Relaxed structures: TiNbC2

Hydrostatic pressure was applied to TiNbC2. The atoms and the lattice relaxed at each pressure.

TiNbC2 (P4/mmm), at 1.5 GPa, relaxed in PBE (VASP):
{"group": "P4/mmm", "cell": {"a": 3.119, "c": 4.401}, "sites": [["C", "1b", 0, 0, 0.5], ["C", "1c", 0.5, 0.5, 0], ["Nb", "1a", 0, 0, 0], ["Ti", "1d", 0.5, 0.5, 0.5]]}

TiNbC2 (P4/mmm), at 3 GPa, relaxed in PBE (VASP):
{"group": "P4/mmm", "cell": {"a": 3.113, "c": 4.394}, "sites": [["C", "1b", 0, 0, 0.5], ["C", "1c", 0.5, 0.5, 0], ["Nb", "1a", 0, 0, 0], ["Ti", "1d", 0.5, 0.5, 0.5]]}

TiNbC2 (P4/mmm), at 4.5 GPa, relaxed in PBE (VASP):
{"group": "P4/mmm", "cell": {"a": 3.108, "c": 4.386}, "sites": [["C", "1b", 0, 0, 0.5], ["C", "1c", 0.5, 0.5, 0], ["Nb", "1a", 0, 0, 0], ["Ti", "1d", 0.5, 0.5, 0.5]]}
